Relaxed structures: NbRuGe

In NbRuGe, every Ge atom was replaced by Al or Si. Each began in the structure of NbRuGe, and the atoms and the lattice relaxed within its symmetry.

NbRuGe (P-6m2), relaxed in WC (Quantum ESPRESSO):
{"group": "P-6m2", "cell": {"a": 4.257, "c": 2.901}, "sites": [["Ge", "1f", "2/3", "1/3", 0.5], ["Nb", "1a", 0, 0, 0], ["Ru", "1d", "1/3", "2/3", 0.5]]}

NbRuGe (P-6m2), relaxed in rMS-RPBEl (VASP):
{"group": "P-6m2", "cell": {"a": 4.268, "c": 2.902}, "sites": [["Ge", "1f", "2/3", "1/3", 0.5], ["Nb", "1a", 0, 0, 0], ["Ru", "1d", "1/3", "2/3", 0.5]]}

NbRuGe (P-6m2), relaxed in rev-vdW-DF2 (CP2K):
{"group": "P-6m2", "cell": {"a": 4.304, "c": 2.932}, "sites": [["Ge", "1f", "2/3", "1/3", 0.5], ["Nb", "1a", 0, 0, 0], ["Ru", "1d", "1/3", "2/3", 0.5]]}

NbRuAl (P-6m2), unstable to distortion according to a learned potential, relaxed in PBEsol (our DFT code):
{"group": "P-6m2", "cell": {"a": 4.295, "c": 2.871}, "sites": [["Al", "1f", "2/3", "1/3", 0.5], ["Nb", "1a", 0, 0, 0], ["Ru", "1d", "1/3", "2/3", 0.5]]}

NbRuAl (P-6m2), unstable to distortion according to a learned potential, relaxed in WC (Quantum ESPRESSO):
{"group": "P-6m2", "cell": {"a": 4.3, "c": 2.876}, "sites": [["Al", "1f", "2/3", "1/3", 0.5], ["Nb", "1a", 0, 0, 0], ["Ru", "1d", "1/3", "2/3", 0.5]]}

NbRuAl (P-6m2), unstable to distortion according to a learned potential, relaxed in rMS-RPBEl (VASP):
{"group": "P-6m2", "cell": {"a": 4.319, "c": 2.889}, "sites": [["Al", "1f", "2/3", "1/3", 0.5], ["Nb", "1a", 0, 0, 0], ["Ru", "1d", "1/3", "2/3", 0.5]]}

NbRuAl (P-6m2), unstable to distortion according to a learned potential, relaxed in SCAN (VASP):
{"group": "P-6m2", "cell": {"a": 4.283, "c": 2.907}, "sites": [["Al", "1f", "2/3", "1/3", 0.5], ["Nb", "1a", 0, 0, 0], ["Ru", "1d", "1/3", "2/3", 0.5]]}

NbRuAl (P-6m2), unstable to distortion according to a learned potential, relaxed in HSE06 (our DFT code):
{"group": "P-6m2", "cell": {"a": 4.282, "c": 2.9}, "sites": [["Al", "1f", "2/3", "1/3", 0.5], ["Nb", "1a", 0, 0, 0], ["Ru", "1d", "1/3", "2/3", 0.5]]}

NbRuAl (P-6m2), unstable to distortion according to a learned potential, relaxed in rev-vdW-DF2 (CP2K):
{"group": "P-6m2", "cell": {"a": 4.33, "c": 2.905}, "sites": [["Al", "1f", "2/3", "1/3", 0.5], ["Nb", "1a", 0, 0, 0], ["Ru", "1d", "1/3", "2/3", 0.5]]}

NbRuSi (P-6m2), relaxed in PBEsol (our DFT code):
{"group": "P-6m2", "cell": {"a": 4.175, "c": 2.892}, "sites": [["Nb", "1a", 0, 0, 0], ["Ru", "1d", "1/3", "2/3", 0.5], ["Si", "1f", "2/3", "1/3", 0.5]]}

NbRuSi (P-6m2), relaxed in WC (Quantum ESPRESSO):
{"group": "P-6m2", "cell": {"a": 4.183, "c": 2.899}, "sites": [["Nb", "1a", 0, 0, 0], ["Ru", "1d", "1/3", "2/3", 0.5], ["Si", "1f", "2/3", "1/3", 0.5]]}

NbRuSi (P-6m2), relaxed in rMS-RPBEl (VASP):
{"group": "P-6m2", "cell": {"a": 4.194, "c": 2.904}, "sites": [["Nb", "1a", 0, 0, 0], ["Ru", "1d", "1/3", "2/3", 0.5], ["Si", "1f", "2/3", "1/3", 0.5]]}

NbRuSi (P-6m2), relaxed in SCAN (VASP):
{"group": "P-6m2", "cell": {"a": 4.176, "c": 2.918}, "sites": [["Nb", "1a", 0, 0, 0], ["Ru", "1d", "1/3", "2/3", 0.5], ["Si", "1f", "2/3", "1/3", 0.5]]}

NbRuSi (P-6m2), relaxed in HSE06 (our DFT code):
{"group": "P-6m2", "cell": {"a": 4.178, "c": 2.891}, "sites": [["Nb", "1a", 0, 0, 0], ["Ru", "1d", "1/3", "2/3", 0.5], ["Si", "1f", "2/3", "1/3", 0.5]]}

NbRuSi (P-6m2), relaxed in rev-vdW-DF2 (CP2K):
{"group": "P-6m2", "cell": {"a": 4.215, "c": 2.924}, "sites": [["Nb", "1a", 0, 0, 0], ["Ru", "1d", "1/3", "2/3", 0.5], ["Si", "1f", "2/3", "1/3", 0.5]]}

NbRuSi (P-6m2), held on the lattice of NbRuGe, relaxed in r2SCAN (our DFT code):
{"group": "P-6m2", "cell": {"a": 4.27, "c": 2.916}, "sites": [["Nb", "1a", 0, 0, 0], ["Ru", "1d", "1/3", "2/3", 0.5], ["Si", "1f", "2/3", "1/3", 0.5]]}

NbRuSi (P-6m2), held on the lattice of NbRuGe, relaxed in PBEsol (our DFT code):
{"group": "P-6m2", "cell": {"a": 4.25, "c": 2.895}, "sites": [["Nb", "1a", 0, 0, 0], ["Ru", "1d", "1/3", "2/3", 0.5], ["Si", "1f", "2/3", "1/3", 0.5]]}

NbRuSi (P-6m2), held on the lattice of NbRuGe, relaxed in WC (Quantum ESPRESSO):
{"group": "P-6m2", "cell": {"a": 4.257, "c": 2.901}, "sites": [["Nb", "1a", 0, 0, 0], ["Ru", "1d", "1/3", "2/3", 0.5], ["Si", "1f", "2/3", "1/3", 0.5]]}

NbRuSi (P-6m2), held on the lattice of NbRuGe, relaxed in rMS-RPBEl (VASP):
{"group": "P-6m2", "cell": {"a": 4.267, "c": 2.903}, "sites": [["Nb", "1a", 0, 0, 0], ["Ru", "1d", "1/3", "2/3", 0.5], ["Si", "1f", "2/3", "1/3", 0.5]]}

NbRuSi (P-6m2), held on the lattice of NbRuGe, relaxed in SCAN (VASP):
{"group": "P-6m2", "cell": {"a": 4.249, "c": 2.922}, "sites": [["Nb", "1a", 0, 0, 0], ["Ru", "1d", "1/3", "2/3", 0.5], ["Si", "1f", "2/3", "1/3", 0.5]]}

NbRuSi (P-6m2), held on the lattice of NbRuGe, relaxed in HSE06 (our DFT code):
{"group": "P-6m2", "cell": {"a": 4.256, "c": 2.894}, "sites": [["Nb", "1a", 0, 0, 0], ["Ru", "1d", "1/3", "2/3", 0.5], ["Si", "1f", "2/3", "1/3", 0.5]]}

NbRuSi (P-6m2), held on the lattice of NbRuGe, relaxed in rev-vdW-DF2 (CP2K):
{"group": "P-6m2", "cell": {"a": 4.304, "c": 2.932}, "sites": [["Nb", "1a", 0, 0, 0], ["Ru", "1d", "1/3", "2/3", 0.5], ["Si", "1f", "2/3", "1/3", 0.5]]}
